Relaxed structures: KBiHf2O6

In KBiHf2O6, a fraction x of the K atoms was replaced by Na. Every composition used one cell of 20 atoms with 2 of these sites, and the atoms and the lattice relaxed.

NaBiHf2O6 (Amm2), relaxed in PBEsol (VASP):
{"group": "Amm2", "cell": {"a": 8.189, "b": 5.71, "c": 5.895}, "sites": [["Bi", "2b", 0.5, 0, 0.9144], ["Hf", "4c", 0.2437, 0, 0.5012], ["Na", "2a", 0, 0, 0.938], ["O", "2a", 0, 0, 0.5234], ["O", "2b", 0.5, 0, 0.5452], ["O", "8f", 0.2719, 0.2327, 0.7836]]}
